C22H12O4 (P-1)

C22H12O4 was modelled from C22H12S4 (P-1) by replacing S by O.

The geometry is from r2SCAN+D3(BJ) (our DFT code, 500 eV cutoff) under symmetry constraints. Single-point runs followed with the hybrid HSE06+D3(BJ) (VASP).

Computing times, on virtual CPUs of a shared AMD EPYC server
Method | k-points | One run
r2SCAN+D3(BJ) (our DFT code) | 4×3×1 | 93 s on 2 CPUs
r2SCAN+rVV10 (our DFT code) | 4×3×1 | 59 s on 2 CPUs
DD-RSH-CAM (VASP) | 2×2×1 | not given
HSE06+D3(BJ) (VASP) | 3×2×1 | not given
One run is the wall time to compute the 76-atom cell from scratch, at fixed geometry with those k-points, plus any analysis of its bands, orbitals and charges, which differs between methods. One run of DD-RSH-CAM (VASP) leaves out the run for its permittivity. Semilocal runs correct the energies, forces and stresses of HSE06+D3(BJ) (VASP) for a coarse k-mesh, and a single run's time leaves them out.

The formation energy's elemental references include diamond-cubic C. The HSE06+D3(BJ) k-mesh is coarse, which can put its gap about 0.05 eV off.

The crystal is triclinic (P-1). Its primitive cell in extended XYZ format, in Å:
76
Lattice="5.932 -0.0394 -0.0511 0.5676 7.4873 -0.1017 2.1942 0.6529 16.6275" pbc="T T T"
H 4.576 7.03 4.342
H 4.118 1.071 12.132
H 3.806 6.281 6.559
H 4.887 1.82 9.916
H 2.066 5.338 8.032
H 6.628 2.762 8.442
H 5.831 4.526 7.008
H 2.863 3.574 9.467
H 5.427 4.73 4.6
H 3.267 3.371 11.875
H 6.108 5.509 2.342
H 2.586 2.592 14.133
H 1.374 1.336 3.724
H 7.32 6.765 12.75
H 6.643 0.688 5.964
H 2.05 7.413 10.51
H 5.041 0.761 7.822
H 3.653 7.34 8.653
H 2.851 1.917 7.544
H 5.843 6.184 8.931
H 2.289 2.993 5.405
H 6.404 5.108 11.069
H 2.871 3.613 3.074
H 5.823 4.487 13.401
C 3.347 7.233 0.466
C 5.347 0.868 16.009
C 3.351 6.778 2.604
C 5.342 1.323 13.871
C 3.643 6.677 3.927
C 5.05 1.424 12.548
C 2.646 6.098 4.762
C 6.047 2.003 11.712
C 2.856 5.958 6.151
C 5.838 2.143 10.324
C 1.883 5.429 6.968
C 6.811 2.672 9.506
C 6.595 4.957 6.371
C 2.099 3.143 10.104
C 6.364 5.07 5.02
C 2.33 3.031 11.455
C 1.395 5.67 4.207
C 7.299 2.431 12.268
C 1.134 5.82 2.813
C 7.559 2.281 13.662
C 2.126 6.364 2.058
C 6.568 1.737 14.417
C 5.996 3.434 0.464
C 2.698 4.667 16.011
C 6.008 2.44 2.41
C 2.686 5.661 14.065
C 6.349 1.783 3.547
C 2.344 6.317 12.928
C 5.397 1.796 4.603
C 3.296 6.305 11.871
C 5.69 1.188 5.842
C 3.003 6.913 10.633
C 4.789 1.229 6.879
C 3.905 6.872 9.595
C 3.555 1.881 6.721
C 5.139 6.22 9.754
C 3.236 2.479 5.524
C 5.458 5.622 10.951
C 4.133 2.454 4.436
C 4.561 5.646 12.039
C 3.816 3.104 3.208
C 4.878 4.997 13.267
C 4.773 3.086 2.245
C 3.92 5.015 14.23
O 4.122 7.309 1.599
O 4.572 0.791 14.876
O 2.129 6.642 0.714
O 6.565 1.459 15.761
O 0.825 2.661 1.323
O 7.869 5.44 15.151
O 4.756 3.686 1.007
O 3.938 4.415 15.468

Property | r2SCAN+D3(BJ) | HSE06+D3(BJ)
Band gap (eV) | 2.12 | 2.86
Formation energy (eV/atom) | −0.140 | n/a
Volume per atom (Å³) | 9.74 | n/a
Bulk modulus (GPa) | 12 | n/a

In r2SCAN+D3(BJ) the valence edge is mainly C p and O p; the conduction edge is mainly C p. The hybrid DD-RSH-CAM in the program VASP disagrees on the band gap, giving 4.09 eV.

At 0 K, rVV10 in our DFT code finds no imaginary vibration at the zone centre.